Crystal record: Sc4P3Se (Pm-3m)

Sc4P3Se was derived from Sc4As3Se (Pm-3m) by replacing As by P.

Method
The DFT code relaxed the cell in r2SCAN, with the DFT code's soft PAW datasets, plane waves to 500 eV, Gaussian smearing of 0.1 eV. A copy was also relaxed with the hybrid HSE06 and PBEsol.

Computing times, on virtual CPUs of a shared Intel Xeon server
Method | k-points | One run
r2SCAN | 7×7×7 | 26 s on 1 CPU
PBEsol | 7×7×7 | 14 s on 1 CPU
r2SCAN+SOC | 7×7×7 | 59 s on 1 CPU
HSE06 | 6×6×6 | 49 s on 4 CPUs
One run is the wall time to compute the 8-atom cell from scratch, at fixed geometry with those k-points, plus any analysis of its bands, orbitals and charges, which differs between methods.

The formation energy's elemental references include orthorhombic P. The resistivity is only the part that phonons cause in a perfect, ordered crystal, by the Boltzmann equation with harmonic phonons and no thermal expansion. In tests, half of 74 compounds measured 1.1 to 2 times r2SCAN's value, or 1.2 to 2.1 times PBEsol's, in part from their defects. A quarter measured more, carbides often several times as much, and a few about a third less than was computed. HSE06 tends to make a metal's bands too wide and its moments too large, so a GGA is often nearer to measurement. The density of states is a broadened average over interpolated bands, and can be 20% or more from the value at the Fermi level itself.

Structure
The crystal is cubic (Pm-3m). Its primitive cell in POSCAR format:
Sc4P3Se
1.0
5.3448 0 0
0 5.3448 0
0 0 5.3448
Sc P Se
4 3 1
Direct
0 0 0
0 0.5 0.5
0.5 0 0.5
0.5 0.5 0
0.5 0 0
0 0.5 0
0 0 0.5
0.5 0.5 0.5

Stability
At 0 K, r2SCAN finds no imaginary vibration in a supercell of 64 atoms.

Properties
Property | Method and value
Formation energy (eV/atom) | r2SCAN gives −1.793, HSE06 gives −1.773, PBEsol gives −1.638
Volume per atom (Å³) | r2SCAN gives 19.09, HSE06 gives 18.93, PBEsol gives 18.40
Resistivity from phonons at 300 K (mean over directions), in μΩ cm | r2SCAN gives 15.6, PBEsol gives 15.0
Bulk modulus (GPa) | PBEsol gives 103
Density of states at E_F (states/eV per atom) | r2SCAN gives 0.20, HSE06 gives 0.17, PBEsol gives 0.21

It has no band gap in r2SCAN, and the states at the Fermi level are mainly Sc d. It has none in HSE06 either.